Crystal record: Na6CrAs4 (P63mc)

The starting structure is that of Na6WP4 (P63mc), with W replaced by Cr, and P replaced by As.

VASP relaxed the atoms and the lattice in PBE, with PBE PAW potentials (Na_pv, Cr_pv, As), a 520 eV cutoff, Gaussian smearing of 0.1 eV and 3×3×4 k-points along the computed cell's own vectors. The spins are collinear and spin–orbit coupling is left out, so no moment has an orbital part. An atom's moment is the part within a sphere round it, so the atoms' moments needn't add up to the cell's.

Computing times, on virtual CPUs of a shared server
Method | k-points | Work | Runs | Total CPU time
PBE (VASP) | 3×3×4 | 1 cell of 22 atoms, relaxed | 3 | 62 min
A total includes any relaxation, mostly from another method's geometry, and further runs for band edges, spin states, other properties or references, whose cells and meshes can differ.

The PBE formation energy is against the pure elements, each relaxed by the same method, and has no fitted corrections. In a test on known compounds, such values lay typically 0.05 eV per atom from measured enthalpies, and over 0.18 in one case of ten. It doesn't show whether the crystal is stable against other compounds.

The crystal is hexagonal, P63mc (No. 186), with a = 9.320 Å, c = 7.255 Å. These and the sites are of the conventional cell, and the computed one has 22 atoms.

Element | Site | Position | Spin moment in PBE (μB)
Na | 6c | 0.1472, 0.2945, 0.2904 | 0.00
Na | 6c | 0.5291, 0.0581, 0.1059 | 0.00
Cr | 2b | 2/3, 1/3, 0.4931 | 0.00
As | 6c | 0.3935, 0.1968, 0.3936 | 0.00
As | 2b | 1/3, 2/3, 0.3122 | 0.00

Net spin moment of the 22-atom cell: PBE gives 0.00 μB
Formation energy: PBE gives −0.353 eV/atom
Volume: PBE gives 24.81 Å³ per atom

In PBE the state given has no atom with a moment of 0.1 μB or more, and a gap at the computed k-points. Its spins started with sizes of 3 μB on Cr. The crystal was first relaxed from a start with parallel spins, and one other pattern of signs was then tried at that geometry. That ended with much the same moments as the first. An order that wasn't tried may lie lower. The relaxation kept the symmetry of the atoms and their starting spins. Any distortions of under 0.02 Å were then averaged out.